Relaxed structures: Cr3Te

Films of Cr3Te with (110) faces were cut to different thicknesses. Each has the bulk's composition, and bare surfaces. The in-plane lattice was held at the bulk's, and all atoms relaxed.

The (110) surface of Cr3Te (Fm-3m), 4.2 Å film, spin-polarized, relaxed in LDA (VASP):
8
Lattice="5.9091 0 0 0 4.1783 0 0 0 15.0854" pbc="T T F"
Te 2.955 2.089 5.789
Cr 1.559 0 6.84
Cr 4.35 0 6.84
Cr 0 2.089 6.774
Cr 1.395 2.089 8.246
Cr 4.514 2.089 8.246
Cr 2.955 0 8.311
Te 0 0 9.297

The (110) surface of Cr3Te (Fm-3m), 6.3 Å film, spin-polarized, relaxed in LDA (VASP) (doubtful):
12
Lattice="5.9091 0 0 0 4.1783 0 0 0 17.1709" pbc="T T F"
Te 2.955 2.089 5.597
Cr 1.611 0 6.648
Cr 4.298 0 6.648
Cr 0 2.089 6.807
Te 0 0 8.585
Cr 2.955 0 8.585
Cr 1.582 2.089 8.585
Cr 4.327 2.089 8.585
Cr 0 2.089 10.364
Cr 1.611 0 10.523
Cr 4.298 0 10.523
Te 2.955 2.089 11.573

The (110) surface of Cr3Te (Fm-3m), 8.3 Å film, spin-polarized, relaxed in LDA (VASP):
16
Lattice="5.9091 0 0 0 4.1783 0 0 0 19.2563" pbc="T T F"
Te 2.955 2.089 5.633
Cr 0 2.089 6.369
Cr 1.712 0 6.973
Cr 4.197 0 6.973
Cr 1.337 2.089 7.981
Cr 4.573 2.089 7.981
Cr 2.955 0 8.733
Te 0 0 8.99
Te 2.955 2.089 10.266
Cr 0 2.089 10.523
Cr 1.618 0 11.275
Cr 4.291 0 11.275
Cr 1.242 2.089 12.284
Cr 4.667 2.089 12.284
Cr 2.955 0 12.888
Te 0 0 13.624
